Relaxed structures: Ni2Au2CdGe

In Ni2Au2CdGe, every Ni atom was replaced by Ru or Pt. Each began in the structure of Ni2Au2CdGe, and the atoms and the lattice relaxed within its symmetry.

Pt2Au2CdGe (P-6m2), held on the lattice of Ni2Au2CdGe, relaxed in PBE (Quantum ESPRESSO):
{"group": "P-6m2", "cell": {"a": 4.404, "c": 5.561}, "sites": [["Au", "2g", 0, 0, 0.2493], ["Cd", "1d", "1/3", "2/3", 0.5], ["Ge", "1e", "2/3", "1/3", 0], ["Pt", "1c", "1/3", "2/3", 0], ["Pt", "1f", "2/3", "1/3", 0.5]]}
